Relaxed structures: SnGe7

In SnGe7, one Sn atom in 4 was replaced by As or In. All runs used one cell of 32 atoms, in which the atoms and the lattice relaxed.

As substituting for Sn in SnGe7 (P3m1), 1 in 4, relaxed in PBEsol (GPAW):
{"group": "P3m1", "cell": {"a": 8.185, "c": 13.324}, "sites": [["As", "1a", 0, 0, 0.6542], ["Ge", "1a", 0, 0, 0.849], ["Ge", "1b", "1/3", "2/3", 0.0996], ["Ge", "1b", "1/3", "2/3", 0.3961], ["Ge", "1b", "1/3", "2/3", 0.5783], ["Ge", "1b", "1/3", "2/3", 0.916], ["Ge", "1c", "2/3", "1/3", 0.1549], ["Ge", "1c", "2/3", "1/3", 0.3454], ["Ge", "3d", 0.0025, 0.5012, 0.856], ["Ge", "3d", 0.1662, 0.3324, 0.1547], ["Ge", "3d", 0.1664, 0.3329, 0.3407], ["Ge", "3d", 0.3275, 0.1638, 0.5856], ["Ge", "3d", 0.3294, 0.1647, 0.4008], ["Ge", "3d", 0.3315, 0.1657, 0.0956], ["Ge", "3d", 0.3337, 0.1669, 0.9099], ["Sn", "3d", 0.006, 0.503, 0.6588]]}

In substituting for Sn in SnGe7 (P3m1), 1 in 4, relaxed in PBEsol (GPAW):
{"group": "P3m1", "cell": {"a": 8.166, "c": 13.457}, "sites": [["Ge", "1a", 0, 0, 0.8567], ["Ge", "1b", "1/3", "2/3", 0.0958], ["Ge", "1b", "1/3", "2/3", 0.4004], ["Ge", "1b", "1/3", "2/3", 0.5827], ["Ge", "1b", "1/3", "2/3", 0.9123], ["Ge", "1c", "2/3", "1/3", 0.1563], ["Ge", "1c", "2/3", "1/3", 0.3397], ["Ge", "3d", 0.1669, 0.3338, 0.155], ["Ge", "3d", 0.167, 0.334, 0.3398], ["Ge", "3d", 0.3264, 0.1632, 0.5793], ["Ge", "3d", 0.3326, 0.1663, 0.9151], ["Ge", "3d", 0.3339, 0.167, 0.3986], ["Ge", "3d", 0.3345, 0.1672, 0.0977], ["Ge", "3d", 0.5006, 0.0013, 0.8546], ["In", "1a", 0, 0, 0.6647], ["Sn", "3d", 0.5022, 0.0043, 0.657]]}
